Trigonal LiFeHf2O6 from first principles

This crystal was modelled from CuFeZr2O6 (R3; itself made from NiTiO3 by substitution) by replacing Zr by Hf, then replacing Cu by Li.

The geometry is from PBE (420 eV cutoff) under symmetry constraints. Single-point runs followed with r2SCAN+rVV10. Values from the machine-learned potential PET-OMat-S follow a separate relaxation.

Computing times, on virtual CPUs of a shared Intel Xeon (Granite Rapids) server
Method | k-points | One run
PBE | 6×6×6 | 2.3 min on 2 CPUs
r2SCAN+rVV10 | 6×6×6 | 2.5 min on 2 CPUs
PET-OMat-S | n/a | under 1 s on 1 CPU
One run is the wall time to compute the 10-atom cell from scratch, at fixed geometry with those k-points, plus any analysis of its bands, orbitals and charges, which differs between methods.

Bulk LiFeHf2O6 was computed with parallel spins. At its relaxed geometry under PBE, the lower of two antiparallel starts ends within 15 meV per magnetic atom, so the true order is left open.

Trigonal, R3 (No. 146, hexagonal axes), with a = 5.358 Å, c = 14.102 Å
O 9b (0.3034, 0.0262, 0.2503), 9b (0.6521, 0.0104, 0.0877)
Fe 3a (0, 0, 0.3559)
Li 3a (0, 0, 0.6313)
Hf 3a (0, 0, 0.1450), 3a (0, 0, 0.8535)

Li has 6 O at 2.12 to 2.42 Å; Hf has 6 O at 2.02 to 2.20 Å; Fe has 6 O at 2.00 to 2.16 Å.

Property | Method and value
Band gap (eV) | PBE gives 1.05, r2SCAN+rVV10 gives 2.04
Formation energy (eV/atom) | PBE gives −2.594
Spin moment per atom (μB) | PBE gives 0.50, r2SCAN+rVV10 gives 0.50
Volume per atom (Å³) | PBE gives 11.69, PET-OMat-S gives 11.60
Bulk modulus (GPa) | PET-OMat-S gives 135

In PBE the valence edge is mainly O p and Fe d; the conduction edge is mainly Fe d.

At 0 K, PET-OMat-S finds no imaginary vibration in a supercell of 80 atoms.